Relaxed structures: Mo3S4SeTe

Sheets with different numbers of layers were taken from layered Mo3S4SeTe, stacked as in the bulk. Each sheet stands free in vacuum, and its atoms and in-plane lattice relaxed.

A sheet of Mo3S4SeTe (Cm), 1 layer, relaxed in r2SCAN+D3(BJ):
9
Lattice="8.553 0.0005 0 -0.6187 3.1933 0 0 0 16.7049" pbc="T T F"
Se 7.341 1.422 6.518
S 4.241 2.478 6.676
S 1.854 0.359 6.798
Mo 5.477 1.061 8.191
Mo 7.908 3.189 8.246
Mo 2.483 2.138 8.281
S 7.272 1.409 9.727
S 4.333 2.496 9.755
Te 1.819 0.353 10.212

A sheet of Mo3S4SeTe (Cm), 1 layer, relaxed in PBE+D3(BJ):
9
Lattice="8.4942 -0.0011 0 -0.615 3.1745 0 0 0 16.7049" pbc="T T F"
Se 7.29 1.412 6.503
S 4.213 2.463 6.665
S 1.841 0.357 6.779
Mo 5.439 1.054 8.194
Mo 7.856 3.169 8.247
Mo 2.463 2.124 8.276
S 7.225 1.4 9.744
S 4.3 2.48 9.77
Te 1.807 0.35 10.227

A sheet of Mo3S4SeTe (Cm), 2 layers, relaxed in r2SCAN+D3(BJ):
18
Lattice="8.5536 0.0007 0 -0.6186 3.1932 0 0 0 23.0163" pbc="T T F"
Se 7.313 1.417 6.416
S 4.225 2.475 6.579
S 1.831 0.355 6.689
Mo 5.455 1.057 8.098
Mo 7.885 3.184 8.138
Mo 2.462 2.133 8.172
S 7.256 1.406 9.626
S 4.306 2.491 9.661
Te 1.795 0.348 10.093
Se 6.224 2.862 12.926
S 3.75 0.727 13.088
S 0.73 1.798 13.225
Mo 4.362 2.502 14.604
Mo 1.989 0.385 14.696
Mo 7.404 1.435 14.662
S 6.152 2.848 16.143
S 3.838 0.744 16.168
Te 0.703 1.793 16.625

A sheet of Mo3S4SeTe (Cm), 2 layers, relaxed in PBE+D3(BJ):
18
Lattice="8.4946 -0.0009 0 -0.6149 3.1741 0 0 0 23.0163" pbc="T T F"
Se 7.267 1.408 6.485
S 4.205 2.461 6.654
S 1.823 0.353 6.752
Mo 5.424 1.051 8.187
Mo 2.447 2.121 8.25
Mo 7.838 3.165 8.222
S 7.218 1.398 9.726
S 4.277 2.475 9.76
Te 1.788 0.346 10.186
Se 6.175 2.843 12.826
S 3.721 0.721 12.993
S 0.716 1.785 13.127
Mo 4.326 2.485 14.523
Mo 1.968 0.381 14.608
Mo 7.347 1.423 14.581
S 3.803 0.737 16.099
S 6.106 2.83 16.077
Te 0.693 1.781 16.555

A sheet of Mo3S4SeTe (Cm), 3 layers, relaxed in r2SCAN+D3(BJ):
27
Lattice="8.5541 0.0008 0 -0.6187 3.1932 0 0 0 29.3277" pbc="T T F"
Se 7.311 1.416 6.322
S 4.223 2.475 6.485
S 1.828 0.354 6.594
Mo 5.453 1.056 8.004
Mo 7.882 3.184 8.044
Mo 2.459 2.133 8.078
S 7.254 1.405 9.532
S 4.303 2.49 9.566
Te 1.793 0.347 9.998
Se 6.191 2.856 12.824
S 3.73 0.723 12.991
S 0.701 1.792 13.115
Mo 4.336 2.497 14.51
Mo 1.962 0.38 14.587
Mo 7.375 1.429 14.555
S 6.132 2.845 16.042
S 3.805 0.737 16.073
Te 0.674 1.787 16.504
Se 5.711 1.106 19.332
S 2.619 2.164 19.494
S 0.217 0.042 19.631
Mo 3.849 0.746 21.01
Mo 0.857 1.823 21.102
Mo 6.273 2.872 21.068
S 5.64 1.093 22.549
S 2.706 2.181 22.574
Te 0.19 0.037 23.031

A sheet of Mo3S4SeTe (Cm), 3 layers, relaxed in PBE+D3(BJ):
27
Lattice="8.4945 -0.0008 0 -0.6149 3.1739 0 0 0 29.3277" pbc="T T F"
Se 7.268 1.408 6.463
S 4.206 2.461 6.631
S 1.823 0.353 6.73
Mo 5.425 1.051 8.165
Mo 2.448 2.121 8.227
Mo 7.838 3.165 8.2
S 7.218 1.398 9.704
S 4.277 2.475 9.738
Te 1.79 0.347 10.165
Se 6.148 2.838 12.807
S 3.71 0.719 12.981
S 0.695 1.781 13.1
Mo 4.308 2.481 14.516
Mo 1.949 0.378 14.581
Mo 7.326 1.419 14.556
S 3.776 0.732 16.088
S 6.095 2.827 16.059
Te 0.671 1.776 16.514
Se 5.66 1.097 19.16
S 2.592 2.149 19.327
S 0.2 0.039 19.46
Mo 3.811 0.738 20.857
Mo 0.838 1.809 20.941
Mo 6.217 2.851 20.915
S 5.591 1.083 22.411
S 2.673 2.164 22.433
Te 0.178 0.035 22.888
